Relaxed structures: HfTa3

A uniaxial stress strained HfTa3 along [001]. Positive strain is tensile. Indices refer to the conventional cell of the ordered crystal (Cmmm). On the cubic axes of the simpler crystal in which Hf and Ta aren't told apart, [001] is of the type <110>. The atoms and the rest of the lattice relaxed, so that the only stress is the imposed one.

HfTa3 (Cmmm), -3% uniaxial strain along [001], relaxed in PBEsol (VASP):
{"group": "Cmmm", "cell": {"a": 3.363, "b": 4.747, "c": 9.181}, "sites": [["Hf", "2a", 0, 0, 0], ["Ta", "2d", 0, 0, 0.5], ["Ta", "4l", 0, 0.5, 0.2603]]}

HfTa3 (Cmmm), -1.5% uniaxial strain along [001], relaxed in PBEsol (VASP):
{"group": "Cmmm", "cell": {"a": 3.33, "b": 4.739, "c": 9.323}, "sites": [["Hf", "2a", 0, 0, 0], ["Ta", "2d", 0, 0, 0.5], ["Ta", "4l", 0, 0.5, 0.2607]]}

HfTa3 (Cmmm), +1.5% uniaxial strain along [001], relaxed in PBEsol (VASP):
{"group": "Cmmm", "cell": {"a": 3.273, "b": 4.722, "c": 9.607}, "sites": [["Hf", "2a", 0, 0, 0], ["Ta", "2d", 0, 0, 0.5], ["Ta", "4l", 0, 0.5, 0.261]]}

HfTa3 (Cmmm), +3% uniaxial strain along [001], relaxed in PBEsol (VASP):
{"group": "Cmmm", "cell": {"a": 3.25, "b": 4.711, "c": 9.749}, "sites": [["Hf", "2a", 0, 0, 0], ["Ta", "2d", 0, 0, 0.5], ["Ta", "4l", 0, 0.5, 0.2613]]}

HfTa3 (Cmmm), +3% uniaxial strain along [001], other dimensions held, relaxed in PBEsol (VASP):
{"group": "Cmmm", "cell": {"a": 3.298, "b": 4.732, "c": 9.749}, "sites": [["Hf", "2a", 0, 0, 0], ["Ta", "2d", 0, 0, 0.5], ["Ta", "4l", 0, 0.5, 0.2619]]}
